Relaxed structures: TiNbSn4

One point defect at a time was put into TiNbSn4: Ti vacancy; Sn vacancy; Nb-on-Sn antisite. The perfect cell has 24 atoms. Its lattice was held, and the atoms relaxed.

TiNbSn4 (I4/mcm), relaxed in r2SCAN (VASP):
{"group": "I4/mcm", "cell": {"a": 6.924, "c": 11.333}, "sites": [["Nb", "4a", 0, 0, 0.25], ["Sn", "16l", 0.1568, 0.3432, 0.1327], ["Ti", "4c", 0, 0, 0]]}

TiNbSn4 (I4/mcm), relaxed in PBEsol (VASP):
{"group": "I4/mcm", "cell": {"a": 6.848, "c": 11.265}, "sites": [["Nb", "4a", 0, 0, 0.25], ["Sn", "16l", 0.1589, 0.3411, 0.1321], ["Ti", "4c", 0, 0, 0]]}

A neutral Ti vacancy in TiNbSn4 (I4/mcm), 24-atom cell, relaxed in r2SCAN (VASP):
{"group": "P4/m", "cell": {"a": 6.924, "c": 11.333}, "sites": [["Nb", "2g", 0, 0, 0.2522], ["Nb", "2h", 0.5, 0.5, 0.2542], ["Sn", "8l", 0.1496, 0.6481, 0.3706], ["Sn", "8l", 0.2078, 0.284, 0.1295], ["Ti", "1b", 0, 0, 0.5], ["Ti", "1c", 0.5, 0.5, 0], ["Ti", "1d", 0.5, 0.5, 0.5]]}

A neutral Ti vacancy in TiNbSn4 (I4/mcm), 24-atom cell, relaxed in PBEsol (VASP):
{"group": "P4/m", "cell": {"a": 6.848, "c": 11.265}, "sites": [["Nb", "2g", 0, 0, 0.2522], ["Nb", "2h", 0.5, 0.5, 0.2541], ["Sn", "8l", 0.1522, 0.6514, 0.3698], ["Sn", "8l", 0.1918, 0.3006, 0.1298], ["Ti", "1b", 0, 0, 0.5], ["Ti", "1c", 0.5, 0.5, 0], ["Ti", "1d", 0.5, 0.5, 0.5]]}

A neutral Sn vacancy in TiNbSn4 (I4/mcm), 24-atom cell, relaxed in r2SCAN (VASP):
23
Lattice="0 6.924 0 6.924 0 0 0 0 -11.3328" pbc="T T T"
Sn 1.884 1.623 -9.925
Sn 5.355 1.893 -9.907
Sn 5.085 5.346 -9.925
Nb 3.452 3.495 -8.462
Nb 0.033 6.914 -8.462
Sn 2.426 5.888 -7.224
Sn 4.511 1.049 -7.109
Sn 1.056 2.451 -7.099
Sn 5.913 4.518 -7.099
Ti 0.01 0.048 -5.673
Ti 3.51 3.472 -5.673
Sn 2.34 5.802 -4.175
Sn 4.571 1.109 -4.141
Sn 1.135 2.388 -4.127
Sn 5.85 4.597 -4.127
Nb 0.015 0.027 -2.839
Nb 3.489 3.477 -2.839
Sn 2.409 1.091 -1.512
Sn 5.905 2.443 -1.51
Sn 4.553 5.871 -1.512
Sn 1.125 4.587 -1.332
Ti 0.011 0.037 -0.076
Ti 3.499 3.473 -0.076

A neutral Sn vacancy in TiNbSn4 (I4/mcm), 24-atom cell, relaxed in PBEsol (VASP):
23
Lattice="0 6.8484 0 6.8484 0 0 0 0 -11.2652" pbc="T T T"
Sn 1.904 1.56 -9.864
Sn 4.984 5.328 -9.864
Sn 5.336 1.912 -9.839
Nb 3.402 3.456 -8.414
Nb 0.032 6.827 -8.414
Sn 2.382 5.806 -7.162
Sn 4.468 1.044 -7.075
Sn 1.05 2.405 -7.062
Sn 5.829 4.474 -7.062
Ti 0.006 0.044 -5.642
Ti 3.468 3.43 -5.642
Sn 2.287 5.711 -4.151
Sn 4.551 1.126 -4.125
Sn 1.142 2.34 -4.115
Sn 5.764 4.567 -4.115
Nb 0.016 0.028 -2.813
Nb 3.452 3.44 -2.813
Sn 2.384 1.081 -1.5
Sn 5.837 2.413 -1.493
Sn 4.505 5.809 -1.5
Sn 1.116 4.541 -1.335
Ti 0.013 0.04 -0.071
Ti 3.464 3.437 -0.071

A neutral Nb-on-Sn antisite in TiNbSn4 (I4/mcm), 24-atom cell, relaxed in r2SCAN (VASP):
24
Lattice="0 6.924 0 6.924 0 0 0 0 -11.3328" pbc="T T T"
Sn 2.076 1.436 -9.935
Sn 5.679 2.217 -9.92
Sn 4.898 5.538 -9.935
Nb 0.887 4.349 -9.501
Nb 3.439 3.485 -8.536
Nb 0.023 6.901 -8.536
Sn 4.507 1.045 -7.213
Sn 2.378 5.84 -7.232
Sn 1.088 2.412 -7.123
Sn 5.874 4.55 -7.123
Ti 0.022 0.05 -5.676
Ti 3.512 3.484 -5.676
Sn 4.545 1.082 -4.203
Sn 2.391 5.853 -4.22
Sn 1.091 2.433 -4.144
Sn 5.895 4.553 -4.144
Nb 0.04 0.005 -2.851
Nb 3.467 3.502 -2.851
Sn 2.412 1.1 -1.534
Sn 5.844 2.382 -1.534
Sn 4.562 5.874 -1.534
Sn 1.125 4.587 -1.18
Ti 0.009 0.014 -0.031
Ti 3.476 3.471 -0.031

A neutral Nb-on-Sn antisite in TiNbSn4 (I4/mcm), 24-atom cell, relaxed in PBEsol (VASP):
24
Lattice="0 6.8484 0 6.8484 0 0 0 0 -11.2652" pbc="T T T"
Sn 2.104 1.362 -9.866
Sn 4.786 5.529 -9.866
Sn 5.645 2.221 -9.842
Nb 0.888 4.312 -9.476
Nb 3.398 3.44 -8.489
Nb 0.015 6.823 -8.489
Sn 4.469 1.044 -7.167
Sn 2.321 5.745 -7.184
Sn 1.076 2.373 -7.095
Sn 5.797 4.5 -7.095
Ti 0.019 0.046 -5.64
Ti 3.47 3.443 -5.64
Sn 4.515 1.091 -4.171
Sn 2.338 5.762 -4.186
Sn 1.094 2.391 -4.127
Sn 5.815 4.518 -4.127
Nb 0.038 0.008 -2.829
Nb 3.432 3.462 -2.829
Sn 2.374 1.104 -1.525
Sn 5.777 2.353 -1.515
Sn 4.528 5.799 -1.525
Sn 1.132 4.557 -1.205
Ti 0.013 0.015 -0.015
Ti 3.439 3.437 -0.015
